Relaxed structures: Hf2SnSiO8

Biaxial strain was applied to Hf2SnSiO8 in the (001) plane. Positive strain is tensile. The atoms and the rest of the lattice relaxed, so that the only stress is the imposed one.

Hf2SnSiO8 (I-4m2), -1% biaxial strain in the (001) plane, relaxed in r2SCAN (VASP):
{"group": "I-4m2", "cell": {"a": 6.612, "c": 6.42}, "sites": [["Hf", "2a", 0, 0, 0], ["Hf", "2c", 0, 0.5, 0.25], ["O", "8i", 0, 0.195, 0.281], ["O", "8i", 0, 0.317, 0.9229], ["Si", "2d", 0, 0.5, 0.75], ["Sn", "2b", 0, 0, 0.5]]}

Hf2SnSiO8 (I-4m2), -1% biaxial strain in the (001) plane, relaxed in PBEsol (Quantum ESPRESSO):
{"group": "I-4m2", "cell": {"a": 6.635, "c": 6.41}, "sites": [["Hf", "2a", 0, 0, 0], ["Hf", "2c", 0, 0.5, 0.25], ["O", "8i", 0, 0.1943, 0.2799], ["O", "8i", 0, 0.3176, 0.9248], ["Si", "2d", 0, 0.5, 0.75], ["Sn", "2b", 0, 0, 0.5]]}

Hf2SnSiO8 (I-4m2), +1% biaxial strain in the (001) plane, relaxed in r2SCAN (VASP):
{"group": "I-4m2", "cell": {"a": 6.746, "c": 6.337}, "sites": [["Hf", "2a", 0, 0, 0], ["Hf", "2c", 0, 0.5, 0.25], ["O", "8i", 0, 0.1954, 0.2803], ["O", "8i", 0, 0.3186, 0.9236], ["Si", "2d", 0, 0.5, 0.75], ["Sn", "2b", 0, 0, 0.5]]}

Hf2SnSiO8 (I-4m2), +1% biaxial strain in the (001) plane, relaxed in PBEsol (Quantum ESPRESSO):
{"group": "I-4m2", "cell": {"a": 6.769, "c": 6.327}, "sites": [["Hf", "2a", 0, 0, 0], ["Hf", "2c", 0, 0.5, 0.25], ["O", "8i", 0, 0.1947, 0.2792], ["O", "8i", 0, 0.3192, 0.9255], ["Si", "2d", 0, 0.5, 0.75], ["Sn", "2b", 0, 0, 0.5]]}

Hf2SnSiO8 (I-4m2), +2% biaxial strain in the (001) plane, relaxed in r2SCAN (VASP):
{"group": "I-4m2", "cell": {"a": 6.812, "c": 6.299}, "sites": [["Hf", "2a", 0, 0, 0], ["Hf", "2c", 0, 0.5, 0.25], ["O", "8i", 0, 0.1954, 0.2799], ["O", "8i", 0, 0.3196, 0.924], ["Si", "2d", 0, 0.5, 0.75], ["Sn", "2b", 0, 0, 0.5]]}

Hf2SnSiO8 (I-4m2), +2% biaxial strain in the (001) plane, relaxed in PBEsol (Quantum ESPRESSO):
{"group": "I-4m2", "cell": {"a": 6.836, "c": 6.29}, "sites": [["Hf", "2a", 0, 0, 0], ["Hf", "2c", 0, 0.5, 0.25], ["O", "8i", 0, 0.1947, 0.2788], ["O", "8i", 0, 0.3201, 0.9259], ["Si", "2d", 0, 0.5, 0.75], ["Sn", "2b", 0, 0, 0.5]]}

Hf2SnSiO8 (I-4m2), +2% biaxial strain in the (001) plane, other dimensions held, relaxed in r2SCAN (VASP):
{"group": "I-4m2", "cell": {"a": 6.812, "c": 6.377}, "sites": [["Hf", "2a", 0, 0, 0], ["Hf", "2c", 0, 0.5, 0.25], ["O", "8i", 0, 0.195, 0.2802], ["O", "8i", 0, 0.3196, 0.9236], ["Si", "2d", 0, 0.5, 0.75], ["Sn", "2b", 0, 0, 0.5]]}

Hf2SnSiO8 (I-4m2), +2% biaxial strain in the (001) plane, other dimensions held, relaxed in PBEsol (Quantum ESPRESSO):
{"group": "I-4m2", "cell": {"a": 6.836, "c": 6.367}, "sites": [["Hf", "2a", 0, 0, 0], ["Hf", "2c", 0, 0.5, 0.25], ["O", "8i", 0, 0.1942, 0.279], ["O", "8i", 0, 0.3202, 0.9256], ["Si", "2d", 0, 0.5, 0.75], ["Sn", "2b", 0, 0, 0.5]]}
